Relaxed structures: MgZnSn2O6

In MgZnSn2O6, one Sn atom in 8 (site 2 of 2) was replaced by In, Sb or Bi. All runs used one cell of 40 atoms, in which the atoms and the lattice relaxed.

Sb substituting for Sn (site 2 of 2) in MgZnSn2O6 (R3), 1 in 8, relaxed in PBEsol:
{"group": "R3", "cell": {"a": 10.619, "c": 14.121}, "sites": [["Mg", "3a", 0, 0, 0.3562], ["Mg", "9b", 0.0003, 0.4998, 0.358], ["O", "9b", 0.0032, 0.1509, 0.2502], ["O", "9b", 0.0051, 0.6506, 0.2508], ["O", "9b", 0.015, 0.187, 0.5844], ["O", "9b", 0.0156, 0.8337, 0.086], ["O", "9b", 0.0161, 0.3341, 0.086], ["O", "9b", 0.1497, 0.148, 0.7546], ["O", "9b", 0.1667, 0.6829, 0.0861], ["O", "9b", 0.1725, 0.4889, 0.5819], ["Sb", "3a", 0, 0, 0.8491], ["Sn", "3a", 0, 0, 0.1465], ["Sn", "9b", 0.0015, 0.5008, 0.8515], ["Sn", "9b", 0.003, 0.5012, 0.1468], ["Zn", "3a", 0, 0, 0.6291], ["Zn", "9b", 0.1656, 0.8309, 0.97]]}

Bi substituting for Sn (site 2 of 2) in MgZnSn2O6 (R3), 1 in 8, spin-polarized, relaxed in PBEsol:
{"group": "R3", "cell": {"a": 10.656, "c": 14.117}, "sites": [["Bi", "3a", 0, 0, 0.8604], ["Mg", "3a", 0, 0, 0.3571], ["Mg", "9b", 0.0022, 0.5002, 0.3583], ["O", "9b", 0.0038, 0.6513, 0.2488], ["O", "9b", 0.0071, 0.1515, 0.25], ["O", "9b", 0.0126, 0.1812, 0.5822], ["O", "9b", 0.0154, 0.8351, 0.0855], ["O", "9b", 0.0177, 0.336, 0.0864], ["O", "9b", 0.1532, 0.4672, 0.5861], ["O", "9b", 0.1575, 0.1513, 0.7507], ["O", "9b", 0.1662, 0.6833, 0.0845], ["Sn", "3a", 0, 0, 0.1471], ["Sn", "9b", 0.0004, 0.5004, 0.8505], ["Sn", "9b", 0.0046, 0.502, 0.1469], ["Zn", "3a", 0, 0, 0.6369], ["Zn", "9b", 0.1691, 0.829, 0.9696]]}
